Trigonal Zr4Ti2NbN7 from first principles

The starting structure is that of ZrN (Fm-3m), with 1/7 of the Zr replaced by Nb and 2/7 of the Zr replaced by Ti in one ordered arrangement.

How was it computed?
PBE: plane-wave DFT (VASP), gave the structure
MACE-MPA-0: machine-learned potential, relaxed for itself

Computing times, on virtual CPUs of a shared server
Method | k-points | One run
PBE (VASP) | 12×12×12 | 3.8 min on 16 CPUs
MACE-MPA-0 | n/a | under 1 s on 1 CPU
One run is the wall time to compute the 14-atom cell from scratch, at fixed geometry with those k-points, plus any analysis of its bands, orbitals and charges, which differs between methods.

The density of states is a broadened average over interpolated bands, and can be 20% or more from the value at the Fermi level itself. The k-mesh alone can make changes of about 3% in the density of states, so its trend here is hardly resolved.

What does the calculation predict?
Formation energy (eV/atom): PBE gives −1.615, MACE-MPA-0 gives −1.617
Volume per atom (Å³): PBE gives 11.22, MACE-MPA-0 gives 11.27
Bulk modulus (GPa): MACE-MPA-0 gives 262
Density of states within 0.4 eV of E_F (states/eV per atom): PBE gives 0.40

It has no band gap in PBE, and the states at the Fermi level are mainly Ti d and Zr d.

What is known of its stability?
At 0 K, MACE-MPA-0 finds no imaginary vibration in a supercell of 56 atoms.

Where are the atoms?
The crystal is trigonal (R-3m). Its primitive cell in POSCAR format:
Zr4Ti2NbN7
1.0
3.1675 0 0
-1.5837 -2.7431 0
0 1.8287 -18.0852
N Ti Zr Nb
7 2 4 1
Direct
0 0 0
0.7167 0.4334 0.1501
0.4332 0.8664 0.2996
0.1433 0.2866 0.43
0.8567 0.7134 0.57
0.5668 0.1336 0.7004
0.2833 0.5666 0.8499
0.7884 0.5768 0.3652
0.2116 0.4232 0.6348
0.3583 0.7165 0.0748
0.0748 0.1497 0.2245
0.9252 0.8503 0.7755
0.6417 0.2835 0.9252
0.5 0 0.5